Relaxed structures: ZrB2

The amount of Sb in ZrB2 was varied, by putting it in place of one Zr atom in cells of 72, 48 and 24 atoms. In each cell the atoms and the lattice relaxed.

ZrB2 (P6/mmm), relaxed in AM05 (VASP):
{"group": "P6/mmm", "cell": {"a": 3.154, "c": 3.501}, "sites": [["B", "2d", "1/3", "2/3", 0.5], ["Zr", "1a", 0, 0, 0]]}

ZrB2 (P6/mmm), relaxed in vdW-DF3-opt1 (Quantum ESPRESSO):
{"group": "P6/mmm", "cell": {"a": 3.162, "c": 3.531}, "sites": [["B", "2d", "1/3", "2/3", 0.5], ["Zr", "1a", 0, 0, 0]]}

ZrB2 (P6/mmm), relaxed in r2SCAN+rVV10 (VASP):
{"group": "P6/mmm", "cell": {"a": 3.165, "c": 3.547}, "sites": [["B", "2d", "1/3", "2/3", 0.5], ["Zr", "1a", 0, 0, 0]]}

Sb substituting for Zr in ZrB2 (P6/mmm), 4.17% Sb, relaxed in r2SCAN (our DFT code):
{"group": "R-3m", "cell": {"a": 10.97, "c": 21.462}, "sites": [["B", "36i", 0.0001, 0.3331, 0.5832], ["B", "36i", 0.0001, 0.1684, 0.0861], ["B", "36i", 0.0001, 0.167, 0.7498], ["B", "36i", 0.0002, 0.1666, 0.5834], ["Sb", "3a", 0, 0, 0], ["Zr", "3b", 0, 0, 0.5], ["Zr", "6c", 0, 0, 0.1683], ["Zr", "6c", 0, 0, 0.3332], ["Zr", "9d", 0, 0.5, 0.5], ["Zr", "9e", 0, 0.5, 0], ["Zr", "18h", 0.0008, 0.5004, 0.1662], ["Zr", "18h", 0.0011, 0.5006, 0.6666]]}

Sb substituting for Zr in ZrB2 (P6/mmm), 4.17% Sb, relaxed in PBEsol (our DFT code):
{"group": "R-3m", "cell": {"a": 10.929, "c": 21.184}, "sites": [["B", "36i", 0, 0.3331, 0.4168], ["B", "36i", 0.0001, 0.1684, 0.0861], ["B", "36i", 0.0001, 0.167, 0.7498], ["B", "36i", 0.0001, 0.1666, 0.5834], ["Sb", "3a", 0, 0, 0], ["Zr", "3b", 0, 0, 0.5], ["Zr", "6c", 0, 0, 0.1683], ["Zr", "6c", 0, 0, 0.3332], ["Zr", "9d", 0, 0.5, 0.5], ["Zr", "9e", 0, 0.5, 0], ["Zr", "18h", 0.0009, 0.5004, 0.1662], ["Zr", "18h", 0.0009, 0.5005, 0.6666]]}

Sb substituting for Zr in ZrB2 (P6/mmm), 4.17% Sb, relaxed in HSE06 (our DFT code):
{"group": "R-3m", "cell": {"a": 10.948, "c": 21.28}, "sites": [["B", "36i", 0, 0.3331, 0.4169], ["B", "36i", 0.0001, 0.1685, 0.0859], ["B", "36i", 0.0001, 0.167, 0.7498], ["B", "36i", 0.0001, 0.1666, 0.5834], ["Sb", "3a", 0, 0, 0], ["Zr", "3b", 0, 0, 0.5], ["Zr", "6c", 0, 0, 0.1682], ["Zr", "6c", 0, 0, 0.3332], ["Zr", "9d", 0, 0.5, 0.5], ["Zr", "9e", 0, 0.5, 0], ["Zr", "18h", 0.0007, 0.5003, 0.6666], ["Zr", "18h", 0.0008, 0.5004, 0.1663]]}

Sb substituting for Zr in ZrB2 (P6/mmm), 6.25% Sb, relaxed in r2SCAN (our DFT code):
{"group": "Fmmm", "cell": {"a": 10.965, "b": 12.658, "c": 14.368}, "sites": [["B", "16n", 0.1667, 0, 0.375], ["B", "16n", 0.1684, 0, 0.1289], ["B", "32p", 0.0835, 0.1252, 0.3752], ["B", "32p", 0.0841, 0.1264, 0.1288], ["B", "32p", 0.1668, 0.2498, 0.3748], ["Sb", "4a", 0, 0, 0], ["Zr", "4b", 0, 0, 0.5], ["Zr", "8c", 0, 0.25, 0.25], ["Zr", "8h", 0, 0.2496, 0], ["Zr", "8i", 0, 0, 0.2519], ["Zr", "16k", 0.25, 0.1253, 0.25], ["Zr", "16o", 0.2492, 0.1249, 0]]}

Sb substituting for Zr in ZrB2 (P6/mmm), 6.25% Sb, relaxed in PBEsol (our DFT code):
{"group": "Fmmm", "cell": {"a": 10.926, "b": 12.611, "c": 14.182}, "sites": [["B", "16n", 0.1666, 0, 0.375], ["B", "16n", 0.1684, 0, 0.129], ["B", "32p", 0.0834, 0.1252, 0.3752], ["B", "32p", 0.0841, 0.1265, 0.1288], ["B", "32p", 0.1668, 0.2498, 0.3748], ["Sb", "4a", 0, 0, 0], ["Zr", "4b", 0, 0, 0.5], ["Zr", "8c", 0, 0.25, 0.25], ["Zr", "8h", 0, 0.2497, 0], ["Zr", "8i", 0, 0, 0.2518], ["Zr", "16k", 0.25, 0.1253, 0.25], ["Zr", "16o", 0.2494, 0.125, 0]]}

Sb substituting for Zr in ZrB2 (P6/mmm), 6.25% Sb, relaxed in HSE06 (our DFT code):
{"group": "Fmmm", "cell": {"a": 10.944, "b": 12.634, "c": 14.246}, "sites": [["B", "16n", 0.1666, 0, 0.375], ["B", "16n", 0.1684, 0, 0.1288], ["B", "32p", 0.0835, 0.1252, 0.3752], ["B", "32p", 0.0841, 0.1265, 0.1287], ["B", "32p", 0.1668, 0.2498, 0.3747], ["Sb", "4a", 0, 0, 0], ["Zr", "4b", 0, 0, 0.5], ["Zr", "8c", 0, 0.25, 0.25], ["Zr", "8h", 0, 0.2498, 0], ["Zr", "8i", 0, 0, 0.2518], ["Zr", "16k", 0.25, 0.1252, 0.25], ["Zr", "16o", 0.2495, 0.125, 0]]}

Sb substituting for Zr in ZrB2 (P6/mmm), 12.5% Sb, relaxed in r2SCAN (our DFT code):
{"group": "P6/mmm", "cell": {"a": 6.318, "c": 7.29}, "sites": [["B", "4h", "1/3", "2/3", 0.2522], ["B", "12o", 0.1685, 0.337, 0.2576], ["Sb", "1a", 0, 0, 0], ["Zr", "1b", 0, 0, 0.5], ["Zr", "3f", 0, 0.5, 0], ["Zr", "3g", 0, 0.5, 0.5]]}

Sb substituting for Zr in ZrB2 (P6/mmm), 12.5% Sb, relaxed in PBEsol (our DFT code):
{"group": "P6/mmm", "cell": {"a": 6.302, "c": 7.183}, "sites": [["B", "4h", "1/3", "2/3", 0.2519], ["B", "12o", 0.1686, 0.3372, 0.2574], ["Sb", "1a", 0, 0, 0], ["Zr", "1b", 0, 0, 0.5], ["Zr", "3f", 0, 0.5, 0], ["Zr", "3g", 0, 0.5, 0.5]]}

Sb substituting for Zr in ZrB2 (P6/mmm), 12.5% Sb, relaxed in AM05 (VASP):
{"group": "P6/mmm", "cell": {"a": 6.301, "c": 7.166}, "sites": [["B", "4h", "1/3", "2/3", 0.2519], ["B", "12o", 0.1685, 0.337, 0.2572], ["Sb", "1a", 0, 0, 0], ["Zr", "1b", 0, 0, 0.5], ["Zr", "3f", 0, 0.5, 0], ["Zr", "3g", 0, 0.5, 0.5]]}

Sb substituting for Zr in ZrB2 (P6/mmm), 12.5% Sb, relaxed in vdW-DF3-opt1 (Quantum ESPRESSO):
{"group": "P6/mmm", "cell": {"a": 6.319, "c": 7.237}, "sites": [["B", "4h", "1/3", "2/3", 0.2522], ["B", "12o", 0.1687, 0.3375, 0.2577], ["Sb", "1a", 0, 0, 0], ["Zr", "1b", 0, 0, 0.5], ["Zr", "3f", 0, 0.5, 0], ["Zr", "3g", 0, 0.5, 0.5]]}

Sb substituting for Zr in ZrB2 (P6/mmm), 12.5% Sb, relaxed in r2SCAN+rVV10 (VASP):
{"group": "P6/mmm", "cell": {"a": 6.313, "c": 7.278}, "sites": [["B", "4h", "1/3", "2/3", 0.2522], ["B", "12o", 0.1685, 0.3369, 0.2576], ["Sb", "1a", 0, 0, 0], ["Zr", "1b", 0, 0, 0.5], ["Zr", "3f", 0, 0.5, 0], ["Zr", "3g", 0, 0.5, 0.5]]}

Sb substituting for Zr in ZrB2 (P6/mmm), 12.5% Sb, relaxed in HSE06 (our DFT code):
{"group": "P6/mmm", "cell": {"a": 6.311, "c": 7.221}, "sites": [["B", "4h", "1/3", "2/3", 0.2524], ["B", "12o", 0.1686, 0.3372, 0.2573], ["Sb", "1a", 0, 0, 0], ["Zr", "1b", 0, 0, 0.5], ["Zr", "3f", 0, 0.5, 0], ["Zr", "3g", 0, 0.5, 0.5]]}
